Relaxed structures: CdGeAs2

Films of CdGeAs2 with (110) faces were cut to different thicknesses. Each has the bulk's composition, and bare surfaces. Indices refer to the conventional cell of the ordered crystal (I-42d). The in-plane lattice was held at the bulk's, and all atoms relaxed.

The (110) surface of CdGeAs2 (I-42d), 4.2 Å film, relaxed in PBEsol (GPAW):
8
Lattice="7.0515 -0.0181 0 -2.029 6.7533 0 0 0 15.3099" pbc="T T F"
As 4.679 4.275 6.046
As 2.291 1.04 6.661
Ge 2.816 3.378 7.192
Cd 5.041 6.452 7.419
Cd 6.056 3.075 7.891
Ge 3.83 0.002 8.118
As 1.276 4.417 8.649
As 5.693 0.898 9.264

The (110) surface of CdGeAs2 (I-42d), 6.3 Å film, relaxed in PBEsol (GPAW):
12
Lattice="7.0515 -0.0181 0 -2.029 6.7533 0 0 0 17.4143" pbc="T T F"
As 4.817 4.128 6.197
As 2.595 0.954 6.551
Ge 2.77 3.351 7.035
Cd -1.817 6.607 6.994
As 1.199 4.365 8.559
Ge 3.401 0.084 8.707
Cd 5.658 3.641 8.707
As 5.721 0.955 8.855
Cd 2.712 3.206 10.42
Ge -1.939 6.51 10.379
As 2.337 0.609 10.863
As 4.952 4.308 11.218

The (110) surface of CdGeAs2 (I-42d), 8.4 Å film, relaxed in PBEsol (GPAW):
16
Lattice="7.0515 -0.0181 0 -2.029 6.7533 0 0 0 19.5188" pbc="T T F"
As 4.771 4.084 6.115
As 2.582 0.954 6.551
Cd -1.784 6.497 7.026
Ge 2.812 3.319 7.156
Cd 5.782 3.438 8.503
Ge 3.44 0.077 8.666
As 1.248 4.358 8.686
As 5.78 0.83 8.834
As 2.254 0.839 10.684
As 4.774 4.349 10.833
Ge 6.965 0.068 10.853
Cd 2.256 3.447 11.016
Ge -0.713 3.328 12.363
Cd 1.742 6.488 12.492
As 6.107 0.944 12.967
As 1.246 4.093 13.404
